Relaxed structures: ZrRu3C

In ZrRu3C, one Zr atom in 8 was replaced by Na, Ti or Y. All runs used one cell of 40 atoms, in which the atoms and the lattice relaxed.

ZrRu3C (Pm-3m), relaxed in r2SCAN+D3(BJ):
{"group": "Pm-3m", "cell": {"a": 4.058}, "sites": [["C", "1b", 0.5, 0.5, 0.5], ["Ru", "3c", 0, 0.5, 0.5], ["Zr", "1a", 0, 0, 0]]}

ZrRu3C (Pm-3m), relaxed in HSE12s:
{"group": "Pm-3m", "cell": {"a": 4.035}, "sites": [["C", "1b", 0.5, 0.5, 0.5], ["Ru", "3c", 0, 0.5, 0.5], ["Zr", "1a", 0, 0, 0]]}

Na substituting for Zr in ZrRu3C (Pm-3m), 1 in 8, relaxed in r2SCAN:
{"group": "Pm-3m", "cell": {"a": 8.144}, "sites": [["C", "8g", 0.2481, 0.2481, 0.2481], ["Na", "1a", 0, 0, 0], ["Ru", "12i", 0, 0.2552, 0.2552], ["Ru", "12j", 0.2507, 0.2507, 0.5], ["Zr", "1b", 0.5, 0.5, 0.5], ["Zr", "3c", 0, 0.5, 0.5], ["Zr", "3d", 0, 0, 0.5]]}

Na substituting for Zr in ZrRu3C (Pm-3m), 1 in 8, relaxed in PBEsol:
{"group": "Pm-3m", "cell": {"a": 8.097}, "sites": [["C", "8g", 0.2483, 0.2483, 0.2483], ["Na", "1a", 0, 0, 0], ["Ru", "12i", 0, 0.2549, 0.2549], ["Ru", "12j", 0.2506, 0.2506, 0.5], ["Zr", "1b", 0.5, 0.5, 0.5], ["Zr", "3c", 0, 0.5, 0.5], ["Zr", "3d", 0, 0, 0.5]]}

Na substituting for Zr in ZrRu3C (Pm-3m), 1 in 8, relaxed in r2SCAN+D3(BJ):
{"group": "Pm-3m", "cell": {"a": 8.114}, "sites": [["C", "8g", 0.2481, 0.2481, 0.2481], ["Na", "1a", 0, 0, 0], ["Ru", "12i", 0, 0.2549, 0.2549], ["Ru", "12j", 0.2507, 0.2507, 0.5], ["Zr", "1b", 0.5, 0.5, 0.5], ["Zr", "3c", 0, 0.5, 0.5], ["Zr", "3d", 0, 0, 0.5]]}

Na substituting for Zr in ZrRu3C (Pm-3m), 1 in 8, relaxed in HSE12s:
{"group": "Pm-3m", "cell": {"a": 8.068}, "sites": [["C", "8g", 0.2482, 0.2482, 0.2482], ["Na", "1a", 0, 0, 0], ["Ru", "12i", 0, 0.2549, 0.2549], ["Ru", "12j", 0.2507, 0.2507, 0.5], ["Zr", "1b", 0.5, 0.5, 0.5], ["Zr", "3c", 0, 0.5, 0.5], ["Zr", "3d", 0, 0, 0.5]]}

Na substituting for Zr in ZrRu3C (Pm-3m), 1 in 8, relaxed in HSE06:
{"group": "Pm-3m", "cell": {"a": 8.092}, "sites": [["C", "8g", 0.2482, 0.2482, 0.2482], ["Na", "1a", 0, 0, 0], ["Ru", "12i", 0, 0.2548, 0.2548], ["Ru", "12j", 0.2507, 0.2507, 0.5], ["Zr", "1b", 0.5, 0.5, 0.5], ["Zr", "3c", 0, 0.5, 0.5], ["Zr", "3d", 0, 0, 0.5]]}

Ti substituting for Zr in ZrRu3C (Pm-3m), 1 in 8, relaxed in r2SCAN:
{"group": "Pm-3m", "cell": {"a": 8.126}, "sites": [["C", "8g", 0.2498, 0.2498, 0.2498], ["Ru", "12i", 0, 0.2469, 0.2469], ["Ru", "12j", 0.2495, 0.2495, 0.5], ["Ti", "1a", 0, 0, 0], ["Zr", "1b", 0.5, 0.5, 0.5], ["Zr", "3c", 0, 0.5, 0.5], ["Zr", "3d", 0, 0, 0.5]]}

Ti substituting for Zr in ZrRu3C (Pm-3m), 1 in 8, relaxed in PBEsol:
{"group": "Pm-3m", "cell": {"a": 8.08}, "sites": [["C", "8g", 0.2498, 0.2498, 0.2498], ["Ru", "12i", 0, 0.247, 0.247], ["Ru", "12j", 0.2495, 0.2495, 0.5], ["Ti", "1a", 0, 0, 0], ["Zr", "1b", 0.5, 0.5, 0.5], ["Zr", "3c", 0, 0.5, 0.5], ["Zr", "3d", 0, 0, 0.5]]}

Ti substituting for Zr in ZrRu3C (Pm-3m), 1 in 8, relaxed in r2SCAN+D3(BJ):
{"group": "Pm-3m", "cell": {"a": 8.097}, "sites": [["C", "8g", 0.2498, 0.2498, 0.2498], ["Ru", "12i", 0, 0.2469, 0.2469], ["Ru", "12j", 0.2495, 0.2495, 0.5], ["Ti", "1a", 0, 0, 0], ["Zr", "1b", 0.5, 0.5, 0.5], ["Zr", "3c", 0, 0.5, 0.5], ["Zr", "3d", 0, 0, 0.5]]}

Ti substituting for Zr in ZrRu3C (Pm-3m), 1 in 8, relaxed in HSE12s:
{"group": "Pm-3m", "cell": {"a": 8.052}, "sites": [["C", "8g", 0.2498, 0.2498, 0.2498], ["Ru", "12i", 0, 0.247, 0.247], ["Ru", "12j", 0.2495, 0.2495, 0.5], ["Ti", "1a", 0, 0, 0], ["Zr", "1b", 0.5, 0.5, 0.5], ["Zr", "3c", 0, 0.5, 0.5], ["Zr", "3d", 0, 0, 0.5]]}

Ti substituting for Zr in ZrRu3C (Pm-3m), 1 in 8, relaxed in HSE06:
{"group": "Pm-3m", "cell": {"a": 8.075}, "sites": [["C", "8g", 0.2498, 0.2498, 0.2498], ["Ru", "12i", 0, 0.2471, 0.2471], ["Ru", "12j", 0.2495, 0.2495, 0.5], ["Ti", "1a", 0, 0, 0], ["Zr", "1b", 0.5, 0.5, 0.5], ["Zr", "3c", 0, 0.5, 0.5], ["Zr", "3d", 0, 0, 0.5]]}

Y substituting for Zr in ZrRu3C (Pm-3m), 1 in 8, relaxed in r2SCAN:
{"group": "Pm-3m", "cell": {"a": 8.16}, "sites": [["C", "8g", 0.2494, 0.2494, 0.2494], ["Ru", "12i", 0, 0.2546, 0.2546], ["Ru", "12j", 0.2507, 0.2507, 0.5], ["Y", "1a", 0, 0, 0], ["Zr", "1b", 0.5, 0.5, 0.5], ["Zr", "3c", 0, 0.5, 0.5], ["Zr", "3d", 0, 0, 0.5]]}

Y substituting for Zr in ZrRu3C (Pm-3m), 1 in 8, relaxed in PBEsol:
{"group": "Pm-3m", "cell": {"a": 8.111}, "sites": [["C", "8g", 0.2495, 0.2495, 0.2495], ["Ru", "12i", 0, 0.2543, 0.2543], ["Ru", "12j", 0.2506, 0.2506, 0.5], ["Y", "1a", 0, 0, 0], ["Zr", "1b", 0.5, 0.5, 0.5], ["Zr", "3c", 0, 0.5, 0.5], ["Zr", "3d", 0, 0, 0.5]]}

Y substituting for Zr in ZrRu3C (Pm-3m), 1 in 8, relaxed in r2SCAN+D3(BJ):
{"group": "Pm-3m", "cell": {"a": 8.13}, "sites": [["C", "8g", 0.2494, 0.2494, 0.2494], ["Ru", "12i", 0, 0.2544, 0.2544], ["Ru", "12j", 0.2507, 0.2507, 0.5], ["Y", "1a", 0, 0, 0], ["Zr", "1b", 0.5, 0.5, 0.5], ["Zr", "3c", 0, 0.5, 0.5], ["Zr", "3d", 0, 0, 0.5]]}

Y substituting for Zr in ZrRu3C (Pm-3m), 1 in 8, relaxed in HSE12s:
{"group": "Pm-3m", "cell": {"a": 8.086}, "sites": [["C", "8g", 0.2495, 0.2495, 0.2495], ["Ru", "12i", 0, 0.2543, 0.2543], ["Ru", "12j", 0.2507, 0.2507, 0.5], ["Y", "1a", 0, 0, 0], ["Zr", "1b", 0.5, 0.5, 0.5], ["Zr", "3c", 0, 0.5, 0.5], ["Zr", "3d", 0, 0, 0.5]]}

Y substituting for Zr in ZrRu3C (Pm-3m), 1 in 8, relaxed in HSE06:
{"group": "Pm-3m", "cell": {"a": 8.109}, "sites": [["C", "8g", 0.2495, 0.2495, 0.2495], ["Ru", "12i", 0, 0.2543, 0.2543], ["Ru", "12j", 0.2507, 0.2507, 0.5], ["Y", "1a", 0, 0, 0], ["Zr", "1b", 0.5, 0.5, 0.5], ["Zr", "3c", 0, 0.5, 0.5], ["Zr", "3d", 0, 0, 0.5]]}
